Relaxed structures: Hf2ZrS6

Sheets with different numbers of layers were taken from layered Hf2ZrS6, stacked as in the bulk. Each sheet stands free in vacuum, and its atoms and in-plane lattice relaxed.

A sheet of Hf2ZrS6 (C2/m), 1 layer, relaxed in PBE+D3(BJ) (VASP):
9
Lattice="3.6232 0 0 -1.8116 9.4083 0 0 0 15.9222" pbc="T T F"
S 1.812 2.109 6.503
S 0 5.231 6.511
S 1.812 8.341 6.502
Zr 1.812 0 7.961
Hf 0 3.142 7.956
Hf 1.812 6.266 7.966
S 0 1.067 9.42
S 1.812 4.178 9.411
S 0 7.299 9.42

A sheet of Hf2ZrS6 (C2/m), 2 layers, relaxed in PBE+D3(BJ) (VASP):
18
Lattice="3.6173 0 0 -1.8086 9.3928 0 0 0 21.6644" pbc="T T F"
S 1.809 2.106 6.486
S 0 5.222 6.493
S 1.809 8.33 6.485
Zr 1.809 0 7.949
Hf 0 3.137 7.941
Hf 1.809 6.257 7.948
S 0 1.067 9.406
S 1.809 4.172 9.395
S 0 7.287 9.403
S 1.809 2.062 12.258
S 0 5.234 12.262
S 1.809 8.349 12.27
Zr 0 3.128 13.715
Hf 1.809 6.264 13.716
Hf 0 9.384 13.723
S 0 1.023 15.178
S 1.809 4.192 15.179
S 0 7.299 15.172
